Crystal record: HfSnGeSiO8 (I-4)

HfSnGeSiO8 was built from Zr2GeSiO8 (I-4; itself made from ZrSiO4 by substitution) by replacing Zr by Sn, then making a 1 + 1 superlattice of Sn and Hf (001) planes.

Method
We optimised the atoms and lattice with plane-wave PBEsol in VASP, keeping the symmetry. We then ran G0W0@PBE (VASP) on the result. For comparison we relaxed it with the machine-learned potential MACE-MPA-0.

Computing times, on virtual CPUs of a shared server
Method | k-points | One run
PBEsol (VASP) | 5×5×5 | not given
r2SCAN (VASP) | 5×5×5 | not given
PBE0@PBE (GPAW) | 3×3×3 | 3.9 min on 2 CPUs
G0W0@PBE (VASP) | 2×2×2 | not given
MACE-MPA-0 | n/a | under 1 s on 1 CPU
One run is the wall time to compute the 12-atom cell from scratch, at fixed geometry with those k-points, plus any analysis of its bands, orbitals and charges, which differs between methods.

The G0W0@PBE gap is rough, as its k-mesh is coarse.

Structure
{"space_group": "I-4 (No. 82)", "abc_angstrom": [4.76, 4.76, 10.612], "angles": [90, 90, 90], "sites": [["O", "8g", 0.328, 0.2785, 0.1684], ["O", "8g", 0.2515, 0.3238, 0.4227], ["Si", "2a", 0, 0, 0], ["Ge", "2d", 0.5, 0, 0.25], ["Hf", "2b", 0, 0, 0.5], ["Sn", "2c", 0, 0.5, 0.25]]}

Hf has 8 O at 2.12 to 2.23 Å; Si has 4 O at 1.67 Å; Sn has 8 O at 2.07 to 2.34 Å.

Properties
Property | Method and value
Band gap (eV) | PBEsol gives 2.72, G0W0@PBE gives 4.49
Formation energy (eV/atom) | PBEsol gives −2.469, MACE-MPA-0 gives −2.478
Volume per atom (Å³) | PBEsol gives 10.02, MACE-MPA-0 gives 10.36
Bulk modulus (GPa) | MACE-MPA-0 gives 197
Harmonic-mean electron mass (m_e) | PBEsol gives 0.350

In PBEsol the gap is direct; the valence edge is mainly O p; the conduction edge is mainly Sn s and O s.

Stability
At 0 K, MACE-MPA-0 finds no imaginary vibration in a supercell of 48 atoms.